Computed properties of SrRh4P3 (P4/mmm)

This crystal was built from CaRh4P3 (P4/mmm) by replacing Ca by Sr.

Structure relaxed by r2SCAN in a DFT program. Relaxed separately: PBEsol.

Computing times, on virtual CPUs of a shared AMD EPYC server
Method | k-points | One run
r2SCAN | 10×10×5 | 59 s on 1 CPU
PBEsol | 10×10×5 | 30 s on 1 CPU
r2SCAN+SOC | 10×10×5 | 63 s on 2 CPUs
HSE06 | 8×8×4 | 57 s on 4 CPUs
PBEsol+DMFT (w2dynamics) | 10×10×4 | not given
One run is the wall time to compute the 8-atom cell from scratch, at fixed geometry with those k-points, plus any analysis of its bands, orbitals and charges, which differs between methods. DMFT's k-points and times are for primitive cells, which can have fewer atoms, and one run covers its bands and all the iterations of its loop.

The formation energy's elemental references include orthorhombic P. The resistivity is only the part that phonons cause in a perfect, ordered crystal, by the Boltzmann equation with harmonic phonons and no thermal expansion. In tests, half of 74 compounds measured 1.1 to 2 times r2SCAN's value, or 1.2 to 2.1 times PBEsol's, in part from their defects. A quarter measured more, carbides often several times as much, and a few about a third less than was computed. The mean over directions is the inverse of the mean conductivity, and is near a polycrystal's value.

The crystal is tetragonal (P4/mmm). Its primitive cell in JSON:
{"lattice_angstrom": [[3.9216, 0.0, 0.0], [0.0, 3.9216, 0.0], [0.0, 0.0, 8.6524]], "species": ["P", "P", "P", "Sr", "Rh", "Rh", "Rh", "Rh"], "fractional": [[0.0, 0.0, 0.5], [0.5, 0.5, 0.1948], [0.5, 0.5, 0.8052], [0.0, 0.0, 0.0], [0.0, 0.5, 0.3372], [0.0, 0.5, 0.6628], [0.5, 0.0, 0.3372], [0.5, 0.0, 0.6628]]}

Property | Method and value
Formation energy (eV/atom) | r2SCAN gives −0.989, PBEsol gives −0.942
Volume per atom (Å³) | r2SCAN gives 16.63, PBEsol gives 16.17
Resistivity from phonons at 300 K (mean over directions), in μΩ cm | r2SCAN gives 21.0, PBEsol gives 22.4
Bulk modulus (GPa) | PBEsol gives 123

It has no band gap in r2SCAN, and the states at the Fermi level are mainly Rh d and P p. It has none in HSE06 either. Dynamical mean-field theory (PBEsol+DMFT in w2dynamics; U = 4.5 eV and J = 0.67 eV on Rh d; a static U of 2 eV on P p) describes the paramagnet at 600 K. Such results depend on U and J, and some true Mott insulators stay metals. The paramagnet is a Fermi liquid. It has a mass enhancement of 1.1 and no large unscreened d moment.

At 0 K, r2SCAN finds no imaginary vibration in a supercell of 144 atoms.